Relaxed structures from a DFT study of interstitial Mo in GeO2 (P3121)

They can include metastable forms and reference structures, such as a clean host or a free molecule. Learned potentials proposed many of the starting structures, and made any amorphous part.

A periodic cell (Ge24MoO48, charge +6), relaxed in r2SCAN:
73
Lattice="-4.9875 -8.6387 0 -9.9751 0 0 0 0 -11.3487" pbc="T T T"
Ge -5.922 -2.121 -11.334
Ge -3.798 -6.532 -11.16
O -11.911 -6.683 -11.063
O -1.792 -0.309 -10.878
O -6.792 -0.667 -10.75
O -4.07 -4.936 -10.572
O -9.464 -5.145 -10.522
Ge -8.484 -0.807 -10.341
O -11.313 -3.02 -10.225
O -8.907 -7.45 -10.057
O -6.308 -3.264 -10.067
O -14.154 -7.866 -10.039
Mo -10.785 -6.712 -9.706
Ge -2.831 -0.192 -9.453
Ge -10.025 -3.804 -9.36
Ge -5.282 -4.49 -9.348
O -8.976 -2.047 -9.154
O -3.914 -1.499 -9.065
O -6.411 -5.798 -8.986
O -11.246 -5.28 -8.869
O -11.336 -7.86 -8.406
O -6.957 -8.36 -8.006
O -4.36 -4.037 -7.912
O -9.243 -4.091 -7.802
Ge -3.643 -2.469 -7.591
Ge -6.246 -6.815 -7.544
Ge -8.585 -2.5 -7.37
O -1.918 -2.556 -7.214
O -6.866 -2.402 -7.161
O -4.557 -6.97 -7.079
O -9.509 -6.993 -6.702
Ge -11.205 -7.387 -6.637
O -12.113 -5.988 -6.194
O -4.366 -1.573 -6.226
O -9.457 -1.492 -6.249
O -6.954 -5.991 -6.136
Ge -1.187 -1.757 -5.812
Ge -3.86 -6.077 -5.733
Ge -6.004 -1.865 -5.722
Ge -8.579 -6.022 -5.547
O -6.702 -0.118 -5.476
O -4.401 -4.486 -5.251
O -1.815 -0.179 -5.292
O -9.053 -4.403 -5.096
O -11.326 -2.768 -4.365
O -13.858 -7.118 -4.277
O -6.337 -2.733 -4.244
O -8.776 -7.131 -4.034
Ge -12.716 -8.351 -3.858
Ge -7.614 -8.586 -3.763
Ge -5.322 -4.136 -3.783
Ge -10.218 -3.991 -3.804
O -11.04 -5.502 -3.378
O -6.328 -5.501 -3.288
O -8.66 -1.086 -3.313
O -3.842 -1.115 -3.287
Ge -10.171 -6.889 -2.78
O -11.366 -8.173 -2.747
O -6.584 -8.183 -2.4
O -4.254 -3.85 -2.416
O -9.285 -3.674 -2.328
Ge -5.913 -6.61 -1.99
Ge -3.592 -2.293 -1.99
Ge -8.397 -2.215 -2.001
O -1.851 -2.442 -1.667
O -4.24 -6.897 -1.465
O -6.805 -2.615 -1.447
O -9.311 -6.996 -1.281
O -6.684 -5.98 -0.466
O -4.285 -1.725 -0.453
O -9.353 -1.556 -0.468
Ge -1.209 -1.837 -0.18
Ge -8.328 -6.258 -0.038

A periodic cell (Ge54MoO108, charge +6), relaxed in r2SCAN:
163
Lattice="7.4813 -4.3193 -11.3487 0 8.6387 -11.3487 7.4813 4.3193 11.3487" pbc="T T T"
O 7.983 2.604 -17.519
Ge 6.29 2.413 -17.009
O 5.705 3.997 -16.532
O 8.551 5.73 -15.661
O 6.181 1.351 -15.606
O 3.651 5.687 -15.585
Ge 9.623 4.457 -15.159
Ge 7.276 0.063 -15.141
Ge 4.708 4.352 -15.117
O 8.772 2.995 -14.785
O 10.81 4.759 -13.921
O 5.776 4.739 -13.755
O 8.298 0.42 -13.74
Ge 8.942 1.988 -13.312
Ge 11.408 6.328 -13.338
Ge 6.412 6.275 -13.227
O 5.659 1.716 -12.786
O 8.114 6.071 -12.825
O 3.118 5.881 -12.729
O 8.154 2.682 -11.897
O 10.597 6.974 -11.906
O 5.598 6.917 -11.781
Ge 6.491 2.38 -11.383
Ge 11.395 2.547 -11.449
Ge 8.932 6.716 -11.397
Ge 3.98 6.465 -11.298
Ge 13.717 6.5 -11.298
Ge 8.608 -2.177 -11.181
O 10.702 4.052 -10.898
O 8.209 8.279 -10.904
O 5.855 3.916 -10.8
O 3.096 7.947 -10.788
O 13.289 8.108 -10.789
O 8.459 -0.562 -10.596
Ge 1.399 7.832 -10.323
O 8.264 -3.5 -10.072
O 11.184 1.402 -10.075
O 6.311 1.289 -10.005
O 13.524 5.336 -10.014
O 8.68 5.71 -9.971
O 3.722 5.439 -9.909
Ge 9.694 4.352 -9.463
Ge 7.235 8.434 -9.463
Ge 7.274 -0.011 -9.362
Ge 4.792 4.127 -9.411
Ge 12.21 8.569 -9.448
O 6.181 -1.332 -8.974
O 8.658 3.012 -8.962
O 0.837 6.884 -9.01
O 6.11 7.19 -8.998
O 11.136 7.26 -9
O 3.756 2.796 -8.94
O 3.573 9.325 -8.367
O 13.219 8.946 -8.054
O 8.263 0.394 -7.962
O 5.712 4.572 -7.953
O 10.687 4.674 -8.045
O 8.051 9.027 -8.048
Ge 6.294 -2.421 -7.587
Ge 6.343 6.161 -7.558
Ge 11.315 6.244 -7.558
Ge 3.882 1.786 -7.5
Ge 8.882 1.989 -7.535
Ge 1.173 6.017 -7.506
O 2.91 5.997 -7.165
O 8 -2.568 -7.133
O 10.574 1.766 -7.089
O 12.99 6.02 -7.072
O 10.511 10.194 -7.106
O 8.003 6.05 -7.042
O 5.563 1.598 -6.949
O 5.499 10.175 -6.833
Ge 3.836 9.741 -6.563
O 5.41 7.019 -6.301
O 5.507 -1.74 -6.163
O 10.504 7.006 -6.186
O 10.428 -1.792 -6.135
O 3.152 2.577 -6.095
O 8.051 2.621 -6.085
O 13.075 2.707 -6.135
Ge 3.792 6.61 -5.795
Ge 3.823 -2.004 -5.719
Ge 8.696 -1.83 -5.717
Ge 6.358 2.516 -5.694
Ge 11.382 2.49 -5.683
Ge 8.85 6.772 -5.659
Ge 1.474 2.416 -5.58
O 3.22 8.392 -5.445
O 3.14 -0.429 -5.307
O 8.166 -0.238 -5.192
O 0.864 4.011 -5.16
O 10.723 4.048 -5.217
O 8.2 8.348 -5.19
O 5.805 4.086 -5.146
O 11.204 1.414 -4.287
O 3.668 5.758 -4.276
O 1.284 1.372 -4.164
O 8.672 5.735 -4.245
O 6.242 10.083 -4.172
O 6.128 1.42 -4.116
Ge 2.286 -0.026 -3.825
Ge 12.271 0.101 -3.822
Ge 9.761 4.433 -3.786
Ge 7.236 8.684 -3.756
Ge 7.337 0.057 -3.677
Ge 4.803 4.506 -3.741
O 11.234 -1.259 -3.383
O 13.761 3.006 -3.328
O 3.878 3.066 -3.276
O 8.717 3.091 -3.269
O 11.176 7.339 -3.253
O 6.185 7.354 -3.284
O 6.195 -1.161 -3.174
O 8.695 11.732 -3.108
Ge 4.724 1.602 -2.853
O 3.573 0.32 -2.634
O 13.313 0.373 -2.42
O 10.783 4.714 -2.376
O 8.375 0.488 -2.344
O 5.789 4.782 -2.313
O 8.197 9.016 -2.301
Ge 13.986 1.929 -1.969
Ge 9.09 2.049 -1.914
Ge 11.452 6.265 -1.876
Ge 6.482 6.352 -1.862
Ge 8.963 10.516 -1.882
O 0.74 1.713 -1.471
O 3.159 6.137 -1.512
O 5.584 10.29 -1.477
O 5.662 1.55 -1.379
O 10.736 1.774 -1.421
O 8.137 6.049 -1.382
O 13.278 2.534 -0.454
O 8.192 2.693 -0.462
O 10.667 6.938 -0.438
O 5.639 6.974 -0.428
O 8.05 11.193 -0.363
Ge 6.55 2.338 -0.118
Ge 11.576 2.4 0.016
Ge 9 6.678 0.035
O 3.041 1.923 0.347
O 10.904 3.946 0.509
O 8.341 8.23 0.568
O 5.405 3.422 0.757
O 6.02 1.127 1.25
O 11.257 1.291 1.347
O 8.742 5.551 1.373
Mo 4.161 1.798 1.68
Ge 9.812 4.243 1.867
Ge 7.19 8.43 1.882
Ge 4.879 4.703 1.986
O 8.72 2.904 2.282
O 6.229 7.02 2.352
O 3.785 3.256 2.572
O 10.738 4.544 3.347
O 5.873 4.648 3.39
O 8.026 8.751 3.42
Ge 8.871 1.902 3.726
Ge 6.497 6.249 3.932
O 8.145 5.954 4.404
O 8.063 2.666 5.104
Ge 6.461 2.453 5.746
O 5.786 4.029 6.11

A periodic cell (Ge24MoO48, charge +6), relaxed in r2SCAN:
73
Lattice="-4.9875 -8.6387 0 -9.9751 0 0 0 0 -11.3487" pbc="T T T"
Mo -10.969 -7.072 -10.997
O -1.581 -0.418 -10.772
O -8.676 -4.573 -10.717
O -6.368 -0.393 -10.701
O -4.13 -4.779 -10.61
Ge -7.661 -5.973 -10.482
O -13.028 -7.379 -10.248
O -11.21 -3.149 -10.183
O -8.677 -7.401 -10.102
O -6.28 -3.041 -10.006
O -10.76 -5.93 -9.666
Ge -9.999 -4.22 -9.588
Ge -2.79 -0.244 -9.518
Ge -7.724 -0.291 -9.383
Ge -5.27 -4.317 -9.34
O -3.898 -1.514 -9.062
O -6.512 -5.679 -9.018
O -8.868 -1.507 -8.974
O -11.56 -8.444 -8.162
O -6.986 -8.338 -8.031
O -9.43 -4.053 -7.945
O -4.431 -3.997 -7.857
Ge -6.411 -6.807 -7.466
Ge -3.722 -2.399 -7.522
Ge -8.786 -2.483 -7.431
O -4.697 -6.826 -7.16
O -2.039 -2.543 -7.073
O -7.09 -2.708 -7.04
Ge -11.34 -7.604 -6.655
O -9.646 -7.166 -6.654
O -12.185 -6.157 -6.194
O -4.59 -1.58 -6.22
O -9.564 -1.542 -6.173
O -7.185 -5.959 -6.144
Ge -3.914 -6.145 -5.713
Ge -6.195 -2.029 -5.691
Ge -1.279 -1.756 -5.693
Ge -8.828 -6.068 -5.555
O -6.862 -0.289 -5.414
O -4.415 -4.565 -5.164
O -9.31 -4.45 -5.16
O -1.947 -0.16 -5.235
O -14.046 -7.303 -4.366
O -6.374 -2.851 -4.165
O -11.388 -2.732 -4.222
O -8.982 -7.155 -3.954
Ge -12.9 -8.527 -3.895
Ge -7.817 -8.628 -3.733
Ge -5.325 -4.204 -3.686
Ge -10.254 -3.966 -3.716
O -11.181 -5.437 -3.299
O -8.755 -1.28 -3.31
O -3.892 -1.292 -3.272
O -6.395 -5.539 -3.228
O -11.583 -8.199 -2.753
Ge -10.423 -6.901 -2.79
O -9.151 -3.825 -2.352
O -6.922 -8.198 -2.287
O -4.234 -3.938 -2.314
Ge -6.075 -6.709 -1.972
Ge -3.456 -2.396 -1.947
Ge -8.437 -2.288 -1.88
O -4.37 -7.051 -1.566
O -1.747 -2.548 -1.563
O -6.733 -2.442 -1.464
O -9.813 -7.068 -1.066
O -12.031 -6.052 -0.654
O -4.159 -1.733 -0.441
O -9.235 -1.618 -0.443
O -6.417 -6.069 -0.331
Ge -3.824 -6.239 -0.131
Ge -10.944 -1.923 -0.105
Ge -5.819 -2.047 -0.036

A periodic cell (Ge24MoO48, charge -1, atomic moments summing to 0.9 μB), relaxed in r2SCAN:
73
Lattice="-4.9875 -8.6387 0 -9.9751 0 0 0 0 -11.3487" pbc="T T T"
O -2.066 -0.243 -11.051
O -9.003 -4.427 -10.973
Ge -3.923 -6.456 -10.885
O -4.494 -4.741 -10.885
O -6.544 -0.187 -10.803
O -9.143 -7.233 -10.172
Mo -11.506 -7.065 -10.099
O -6.381 -2.757 -9.95
O -11.207 -2.679 -9.979
Ge -8.005 -8.519 -9.602
O -4.957 -7.245 -9.568
Ge -10.103 -4.011 -9.628
Ge -5.413 -4.149 -9.506
O -11.241 -5.31 -9.294
O -3.959 -1.248 -9.012
O -6.626 -5.234 -8.837
O -8.884 -1.038 -8.763
Ge -13.451 -7.95 -8.578
O -7.042 -8.13 -8.193
O -4.226 -3.895 -8.208
O -9.148 -3.767 -8.175
Ge -6.157 -6.631 -7.872
Ge -3.568 -2.359 -7.671
Ge -11.113 -7.057 -7.548
Ge -8.523 -2.248 -7.537
O -4.505 -6.967 -7.221
O -1.865 -2.509 -7.241
O -6.84 -2.493 -7.086
O -9.411 -7.162 -7.048
O -12.468 -8.178 -6.873
O -11.802 -5.786 -6.446
O -6.847 -6.154 -6.271
O -4.304 -1.839 -6.155
O -9.365 -1.81 -6.046
Ge -13.311 -6.539 -5.85
Ge -8.495 -6.385 -5.752
Ge -11.082 -2.001 -5.725
Ge -5.956 -2.097 -5.606
O -4.129 -5.022 -5.285
O -9.091 -4.79 -5.242
O -1.699 -0.447 -5.176
O -6.315 -0.599 -4.768
O -13.579 -7.461 -4.353
O -6.199 -3.341 -4.392
O -11.295 -3.142 -4.387
O -8.705 -7.401 -4.32
Ge -5.118 -4.648 -3.898
Ge -10.177 -4.414 -3.917
Ge -2.683 -0.067 -3.759
Ge -7.647 -0.154 -3.722
O -11.195 -5.784 -3.438
O -6.197 -5.878 -3.256
O -8.775 -1.435 -3.333
O -3.771 -1.393 -3.333
O -4.153 -4.111 -2.502
O -6.605 -8.431 -2.372
O -9.283 -4.016 -2.419
O -11.775 -8.289 -2.237
Ge -10.785 -6.853 -2.102
Ge -3.645 -2.521 -1.984
Ge -8.7 -2.438 -1.881
O -9.045 -7.032 -1.788
Ge -6.115 -6.83 -1.761
O -1.98 -2.688 -1.419
O -7.014 -2.527 -1.39
O -4.487 -7.052 -1.134
O -4.466 -1.803 -0.589
O -9.531 -1.57 -0.59
O -10.934 -6.112 -0.472
O -7.024 -6.06 -0.45
Ge -8.8 -6.098 -0.251
Ge -1.246 -1.746 -0.121
Ge -6.14 -1.789 -0.048

A periodic cell (Ge24MoO48, charge +1, atomic moments summing to 0.9 μB), relaxed in r2SCAN:
73
Lattice="-4.9875 -8.6387 0 -9.9751 0 0 0 0 -11.3487" pbc="T T T"
O -6.774 -0.344 -10.957
Ge -3.985 -6.45 -10.938
O -9.063 -4.666 -10.873
O -1.914 -0.405 -10.943
O -4.482 -4.74 -10.8
Mo -11.672 -7.299 -10.263
O -9.123 -7.451 -10.212
O -11.309 -3.035 -10.037
O -6.398 -2.826 -9.936
O -5.035 -7.257 -9.554
Ge -2.964 -0.044 -9.575
Ge -10.127 -4.224 -9.541
Ge -5.428 -4.192 -9.41
O -11.111 -5.649 -8.989
O -3.931 -1.395 -9.016
Ge -13.503 -8.043 -8.775
O -6.632 -5.309 -8.771
O -8.95 -1.102 -8.685
O -7.067 -8.203 -8.128
O -11.573 -8.054 -8.141
O -4.269 -3.969 -8.08
O -9.237 -3.86 -8.082
Ge -6.099 -6.743 -7.884
Ge -3.609 -2.409 -7.594
Ge -8.574 -2.344 -7.488
Ge -10.911 -6.579 -7.408
O -4.316 -7.096 -7.218
O -1.908 -2.595 -7.173
O -9.229 -6.763 -7.089
O -6.878 -2.586 -7.112
O -6.62 -6.243 -6.209
O -11.932 -5.885 -6.177
O -4.38 -1.727 -6.156
O -9.378 -1.802 -6.02
Ge -13.595 -6.291 -5.713
Ge -8.286 -6.247 -5.665
Ge -11.098 -1.998 -5.7
Ge -6.054 -1.96 -5.677
O -4.32 -4.757 -5.265
O -8.974 -4.689 -5.176
O -6.731 -0.386 -5.236
O -1.725 -0.436 -5.203
O -8.692 -7.347 -4.35
O -11.291 -3.138 -4.37
O -13.74 -7.337 -4.314
O -6.289 -3.029 -4.294
Ge -10.121 -4.346 -3.868
Ge -5.268 -4.383 -3.808
Ge -7.714 -0.036 -3.806
Ge -2.693 -0.037 -3.787
O -11.175 -5.694 -3.411
O -6.287 -5.709 -3.26
O -8.799 -1.302 -3.269
O -3.81 -1.315 -3.31
O -6.613 -8.354 -2.418
O -11.63 -8.299 -2.445
O -4.223 -3.999 -2.445
O -9.244 -3.948 -2.386
Ge -10.827 -6.78 -2.089
Ge -3.614 -2.429 -1.958
Ge -6.068 -6.775 -1.852
Ge -8.636 -2.378 -1.881
O -9.102 -6.935 -1.716
O -1.935 -2.657 -1.486
O -6.946 -2.603 -1.443
O -4.431 -6.983 -1.235
O -11.272 -6.204 -0.458
O -4.42 -1.758 -0.525
O -9.456 -1.713 -0.463
O -6.889 -6.147 -0.405
Ge -8.618 -6.26 -0.145
Ge -6.104 -1.928 -0.063
Ge -1.183 -1.931 -0.071

A periodic cell (Ge54MoO108, charge +1, atomic moments summing to 0.9 μB), relaxed in r2SCAN:
163
Lattice="7.4813 -4.3193 -11.3487 0 8.6387 -11.3487 7.4813 4.3193 11.3487" pbc="T T T"
Ge 8.892 4.927 -20.091
O 8.051 2.474 -17.335
Ge 6.338 2.297 -16.962
O 5.763 3.886 -16.502
O 3.708 5.641 -15.711
O 8.633 5.634 -15.697
Ge 4.714 4.314 -15.155
Ge 9.681 4.312 -15.158
Ge 7.213 -0.051 -15.088
O 6.162 7.34 -14.666
O 11.205 7.295 -14.698
O 8.634 3.004 -14.647
O 10.687 4.698 -13.766
O 8.209 0.381 -13.699
O 5.701 4.712 -13.74
Ge 6.357 6.272 -13.272
Ge 11.344 6.257 -13.274
Ge 8.832 1.954 -13.238
O 5.547 1.762 -12.771
O 3.056 6.04 -12.756
O 8.027 6.019 -12.786
O 5.554 6.998 -11.867
O 10.509 6.969 -11.889
O 8.032 2.69 -11.845
Ge 11.356 2.424 -11.384
Ge 6.34 2.525 -11.392
Ge 3.898 6.695 -11.367
Ge 8.845 6.709 -11.38
Ge 13.81 6.689 -11.378
Ge 8.479 -2.133 -10.92
O 10.738 3.979 -10.857
O 5.69 4.092 -10.912
O 13.101 8.23 -10.924
O 3.199 8.264 -10.889
O 8.194 8.28 -10.908
O 8.029 -0.41 -10.795
O 11.217 1.292 -10.019
O 8.658 5.659 -9.974
O 6.131 1.556 -9.933
O 3.667 5.728 -9.925
O 13.651 5.665 -9.946
O 7.422 -2.923 -9.571
Ge 9.715 4.346 -9.463
Ge 4.717 4.386 -9.461
Ge 12.101 8.591 -9.516
Ge 7.189 8.684 -9.517
Ge 7.068 0.166 -9.426
O 8.69 2.999 -8.989
O 3.662 3.069 -8.978
O 11.101 7.24 -8.999
O 6.147 7.38 -8.972
O 5.865 -0.95 -8.779
O 0.985 7.549 -8.645
O 8.225 0.404 -8.098
O 5.744 4.745 -8.07
O 13.022 9.007 -8.065
O 8.175 9.12 -8.12
O 3.346 9.236 -8.103
O 10.716 4.669 -8.044
Ge 6.331 -2.386 -7.858
Ge 3.883 1.996 -7.592
Ge 8.88 1.953 -7.579
Ge 11.368 6.234 -7.569
Ge 6.379 6.309 -7.581
Ge 1.351 6.273 -7.477
O 8.122 -2.719 -7.221
O 10.552 1.696 -7.09
O 5.571 1.783 -7.134
O 13.047 6.005 -7.084
O 3.061 6.085 -7.106
O 8.056 6.078 -7.112
O 5.717 -1.897 -6.233
O 10.513 -1.539 -6.159
O 8.069 2.645 -6.168
O 3.097 2.678 -6.162
O 13.036 2.668 -6.151
O 10.563 6.937 -6.162
O 5.558 7.013 -6.18
Ge 4.017 -1.967 -5.768
Ge 8.846 -1.936 -5.715
Ge 6.382 2.437 -5.713
Ge 11.359 2.401 -5.683
Ge 8.883 6.72 -5.686
Ge 3.888 6.754 -5.7
Ge 1.443 2.384 -5.637
O 8.121 -0.404 -5.318
O 3.422 -0.39 -5.222
O 5.78 4.009 -5.193
O 10.713 3.957 -5.186
O 3.203 8.317 -5.237
O 8.259 8.293 -5.202
O 0.757 3.921 -5.137
O 1.342 1.295 -4.256
O 6.16 1.332 -4.349
O 11.169 1.321 -4.298
O 3.702 5.708 -4.291
O 8.659 5.656 -4.296
O 13.572 5.528 -4.248
O 6.262 10.021 -4.244
Ge 2.401 -0.043 -3.824
Ge 7.207 0.01 -3.849
Ge 12.234 0.028 -3.764
Ge 9.704 4.334 -3.786
Ge 4.756 4.387 -3.807
Ge 7.269 8.649 -3.786
O 8.638 3.023 -3.288
O 3.716 3.052 -3.297
O 6.191 7.342 -3.313
O 11.128 7.328 -3.306
O 8.764 11.661 -3.292
O 13.713 2.897 -3.246
O 8.339 0.333 -2.53
O 3.43 0.36 -2.429
O 5.732 4.734 -2.377
O 10.719 4.7 -2.386
O 8.267 9.015 -2.379
O 13.207 0.33 -2.328
Ge 4.15 1.912 -2.038
Ge 8.905 1.9 -1.953
Ge 6.385 6.298 -1.902
Ge 11.347 6.272 -1.908
Ge 8.86 10.596 -1.887
Ge 13.852 1.887 -1.806
O 5.883 1.777 -1.674
O 10.591 1.726 -1.488
O 3.033 6.048 -1.418
O 8.057 6.051 -1.421
O 5.521 10.276 -1.417
O 0.524 1.639 -1.198
O 5.554 6.976 -0.498
O 10.548 6.975 -0.497
O 8.007 11.275 -0.499
O 3.665 2.434 -0.404
O 8.179 2.506 -0.448
O 13.002 2.607 -0.432
Ge 6.458 2.409 -0.117
Ge 11.307 2.39 -0.013
Ge 8.871 6.757 -0.02
O 5.957 3.991 0.489
O 10.707 3.968 0.486
O 8.226 8.322 0.457
Mo 3.269 1.329 1.123
O 6.019 1.261 1.201
O 11.054 1.283 1.34
O 8.668 5.712 1.387
Ge 4.894 4.403 1.829
Ge 9.707 4.382 1.88
Ge 7.234 8.669 1.875
O 3.893 2.982 2.378
O 8.631 3.083 2.394
O 6.223 7.321 2.39
O 8.283 9.053 3.242
O 5.757 4.734 3.318
O 10.694 4.762 3.291
Ge 8.922 1.993 3.749
Ge 6.414 6.303 3.82
Ge 4.041 2.058 3.962
O 10.605 1.746 4.166
O 5.714 1.839 4.339
O 8.074 6.025 4.314
O 8.21 2.668 5.23
Ge 6.556 2.491 5.773
O 5.828 4.027 6.208

A periodic cell (Ge24MoO48, charge +1, atomic moments summing to 0.9 μB), relaxed in r2SCAN:
73
Lattice="-4.9875 -8.6387 0 -9.9751 0 0 0 0 -11.3487" pbc="T T T"
Ge -8.514 -6.164 -11.305
Ge -11.125 -2.018 -11.317
O -10.753 -8.31 -10.807
O -4.246 -4.705 -10.817
O -9.193 -4.603 -10.753
Ge -5.266 -1.398 -10.745
O -1.542 -0.398 -10.744
Mo -7.604 -2.441 -10.509
O -13.535 -7.384 -10.168
O -11.476 -3.159 -10.013
Ge -12.297 -8.61 -9.855
O -8.527 -7.167 -9.85
O -6.748 -3.849 -9.734
Ge -7.63 -8.611 -9.442
Ge -5.261 -4.735 -9.385
Ge -10.381 -4.418 -9.413
O -8.944 -2.061 -9.153
O -3.891 -1.307 -9.153
O -11.351 -5.839 -9.077
O -5.944 -6.276 -8.967
O -11.856 -8.386 -8.119
O -4.397 -3.972 -8.056
O -6.852 -8.543 -7.866
O -9.548 -4.234 -7.851
Ge -11.205 -6.831 -7.602
Ge -3.799 -2.38 -7.647
Ge -8.79 -2.675 -7.48
Ge -6.09 -7.02 -7.369
O -9.54 -7.074 -7.062
O -2.15 -2.612 -7.109
O -7.105 -2.734 -6.985
O -4.446 -7.162 -6.813
O -7.023 -6.035 -6.256
O -9.601 -1.689 -6.282
O -4.647 -1.583 -6.337
O -11.963 -5.975 -6.248
Ge -8.702 -6.251 -5.751
Ge -6.263 -1.875 -5.687
Ge -1.288 -1.898 -5.735
Ge -3.607 -6.194 -5.603
O -9.209 -4.63 -5.265
O -4.281 -4.604 -5.226
O -6.86 -0.294 -5.198
O -1.753 -0.285 -5.202
O -8.827 -7.233 -4.28
O -11.353 -2.986 -4.341
O -6.282 -2.85 -4.205
O -13.693 -7.109 -4.101
Ge -10.243 -4.277 -3.879
Ge -7.742 -8.52 -3.795
Ge -5.238 -4.214 -3.791
Ge -12.703 -8.499 -3.71
O -11.192 -5.662 -3.381
O -3.723 -1.294 -3.377
O -6.291 -5.532 -3.298
O -8.815 -1.17 -3.242
O -9.187 -3.901 -2.502
O -6.75 -8.161 -2.384
O -4.217 -3.862 -2.381
O -11.644 -8.21 -2.326
Ge -8.604 -2.347 -1.975
Ge -3.423 -2.344 -2
Ge -10.985 -6.623 -1.907
Ge -6.079 -6.601 -1.91
O -1.718 -2.567 -1.552
O -4.404 -6.879 -1.466
O -9.303 -6.776 -1.41
O -7.08 -2.449 -1.073
O -11.873 -5.771 -0.638
O -6.852 -5.906 -0.474
O -3.913 -1.551 -0.502
O -9.378 -1.875 -0.379
Ge -13.496 -6.19 -0.106

A periodic cell (Ge54MoO108, charge +1, atomic moments summing to 0.9 μB), relaxed in r2SCAN:
163
Lattice="7.4813 -4.3193 -11.3487 0 8.6387 -11.3487 7.4813 4.3193 11.3487" pbc="T T T"
O 8.225 4.847 -21.135
O 7.849 5.847 -18.418
O 7.946 2.581 -17.562
Ge 6.277 2.366 -17.031
O 5.702 3.961 -16.541
O 8.666 5.637 -15.654
O 6.145 1.381 -15.572
O 3.619 5.659 -15.621
Ge 9.719 4.31 -15.172
Ge 7.206 0.081 -15.066
Ge 4.67 4.328 -15.149
O 8.746 2.922 -14.713
O 6.169 7.289 -14.681
O 11.121 7.286 -14.643
O 10.725 4.669 -13.763
O 8.223 0.396 -13.661
O 5.688 4.68 -13.75
Ge 6.368 6.233 -13.28
Ge 8.937 1.959 -13.237
Ge 11.331 6.234 -13.237
O 5.559 1.713 -12.84
O 3.009 5.97 -12.774
O 8.033 5.971 -12.786
O 7.838 -2.472 -12.418
O 8.049 2.8 -11.964
O 5.533 6.949 -11.894
O 10.503 6.907 -11.833
Ge 6.403 2.432 -11.462
Ge 3.886 6.626 -11.39
Ge 8.835 6.611 -11.345
Ge 13.832 6.633 -11.283
O 5.728 3.943 -10.883
O 8.192 8.177 -10.866
O 9.128 0.369 -10.786
O 10.747 3.937 -10.831
O 3.197 8.169 -10.843
O 13.207 8.211 -10.728
Mo 7.32 -2.4 -10.518
O 6.321 1.265 -10.143
O 8.619 5.53 -9.966
O 3.717 5.597 -9.968
O 13.678 5.553 -9.894
Ge 7.587 0.064 -9.837
Ge 4.718 4.24 -9.469
Ge 9.666 4.208 -9.455
Ge 7.156 8.547 -9.49
Ge 2.195 8.224 -9.406
Ge 12.044 8.447 -9.39
O 5.984 -2.06 -9.155
O 8.64 2.85 -9.026
O 3.648 2.923 -8.991
O 11.081 7.027 -9.028
O 6.116 7.218 -9.002
O 1.362 6.772 -8.949
O 8.075 0.267 -8.116
O 8.122 8.948 -8.064
O 3.119 8.964 -8.106
O 10.616 4.522 -7.993
O 5.704 4.603 -8.047
O 12.895 8.69 -7.844
Ge 8.766 1.806 -7.597
Ge 6.326 6.179 -7.584
Ge 6.144 -2.69 -7.49
Ge 3.788 1.905 -7.549
Ge 11.268 6.087 -7.531
Ge 1.352 5.942 -7.394
O 10.436 1.573 -7.073
O 5.46 1.681 -7.072
O 7.997 5.981 -7.081
O 12.932 5.858 -7.005
O 3.022 5.784 -6.888
O 10.343 -1.675 -6.36
O 5.392 -1.703 -6.252
O 2.965 2.631 -6.167
O 7.983 2.562 -6.205
O 12.922 2.59 -6.184
O 5.512 6.939 -6.213
O 10.475 6.912 -6.187
Ge 8.715 -1.991 -5.75
Ge 3.736 -1.917 -5.675
Ge 6.311 2.374 -5.698
Ge 11.241 2.357 -5.714
Ge 8.804 6.695 -5.682
Ge 1.316 2.396 -5.611
Ge 3.882 6.668 -5.621
O 8.116 -0.41 -5.283
O 3.159 -0.338 -5.153
O 10.646 3.938 -5.22
O 5.752 3.97 -5.201
O 3.224 8.259 -5.246
O 8.204 8.284 -5.213
O 0.703 3.98 -5.131
O 6.066 9.94 -4.353
O 6.139 1.321 -4.285
O 11.092 1.346 -4.261
O 8.619 5.648 -4.27
O 3.766 5.698 -4.158
O 1.181 1.416 -4.136
Ge 7.196 -0.01 -3.828
Ge 12.117 -0.009 -3.817
Ge 4.801 4.337 -3.759
Ge 9.675 4.323 -3.794
Ge 7.167 8.663 -3.835
Ge 2.214 0.051 -3.71
O 3.768 2.977 -3.326
O 8.646 2.986 -3.293
O 6.179 7.296 -3.341
O 11.105 7.317 -3.317
O 13.596 3.085 -3.242
O 8.632 11.695 -3.23
O 8.3 0.312 -2.486
O 13.217 0.35 -2.469
O 5.823 4.682 -2.359
O 10.71 4.68 -2.408
O 8.139 9.048 -2.411
O 3.243 0.409 -2.313
Ge 8.916 1.871 -1.957
Ge 13.798 1.918 -1.966
Ge 4.04 1.931 -1.939
Ge 11.353 6.248 -1.931
Ge 6.427 6.279 -1.917
Ge 8.813 10.577 -1.877
O 5.729 1.649 -1.508
O 10.602 1.665 -1.456
O 3.14 6.066 -1.431
O 8.106 6.067 -1.436
O 5.522 10.349 -1.371
O 8.168 2.475 -0.473
O 3.506 2.806 -0.506
O 10.585 6.903 -0.477
O 5.619 7.002 -0.523
O 12.991 2.393 -0.384
O 8.008 11.245 -0.448
Ge 6.471 2.303 -0.039
Ge 3.955 6.731 -0.015
Ge 8.907 6.694 0.007
Ge 11.256 2.23 0.08
O 5.968 3.903 0.514
Ge 2.181 2.978 0.619
O 10.753 3.83 0.576
O 8.298 8.253 0.557
O 6.126 1.239 1.329
O 10.96 1.076 1.382
O 8.674 5.592 1.37
O 3.934 5.696 1.415
Ge 4.895 4.307 1.835
Ge 9.671 4.254 1.911
Ge 7.228 8.521 1.936
O 3.621 3.007 2.187
O 8.588 2.939 2.355
O 6.203 7.152 2.358
O 10.637 4.645 3.336
O 5.726 4.564 3.356
O 8.118 8.732 3.46
Ge 3.734 1.906 3.663
Ge 8.736 1.885 3.765
Ge 6.318 6.174 3.829
O 5.402 1.728 4.159
O 10.402 1.684 4.285
O 7.955 5.905 4.415
O 7.901 2.593 5.147
Ge 6.22 2.373 5.599
O 5.588 3.935 6.097
